Relaxed structures: W2MoReS8

In W2MoReS8, every Re atom was replaced by Zr or Sn. Each began in the structure of W2MoReS8, and the atoms and the lattice relaxed within its symmetry.

W2MoReS8 (P-6m2), unstable to distortion according to a learned potential, relaxed in rev-vdW-DF2 (Quantum ESPRESSO):
{"group": "P-6m2", "cell": {"a": 3.171, "c": 24.646}, "sites": [["Mo", "1e", "2/3", "1/3", 0], ["Re", "1f", "2/3", "1/3", 0.5], ["S", "2h", "1/3", "2/3", 0.0637], ["S", "2h", "1/3", "2/3", 0.4369], ["S", "2i", "2/3", "1/3", 0.1873], ["S", "2i", "2/3", "1/3", 0.3155], ["W", "2h", "1/3", "2/3", 0.2514]]}

W2MoZrS8 (P-6m2), relaxed in rev-vdW-DF2 (Quantum ESPRESSO):
{"group": "P-6m2", "cell": {"a": 3.26, "c": 24.679}, "sites": [["Mo", "1e", "2/3", "1/3", 0], ["S", "2h", "1/3", "2/3", 0.0624], ["S", "2h", "1/3", "2/3", 0.4324], ["S", "2i", "2/3", "1/3", 0.1851], ["S", "2i", "2/3", "1/3", 0.3104], ["W", "2h", "1/3", "2/3", 0.2477], ["Zr", "1f", "2/3", "1/3", 0.5]]}

W2MoSnS8 (P-6m2), relaxed in rev-vdW-DF2 (Quantum ESPRESSO):
{"group": "P-6m2", "cell": {"a": 3.275, "c": 24.6}, "sites": [["Mo", "1e", "2/3", "1/3", 0], ["S", "2h", "1/3", "2/3", 0.0625], ["S", "2h", "1/3", "2/3", 0.432], ["S", "2i", "2/3", "1/3", 0.1858], ["S", "2i", "2/3", "1/3", 0.3112], ["Sn", "1f", "2/3", "1/3", 0.5], ["W", "2h", "1/3", "2/3", 0.2485]]}
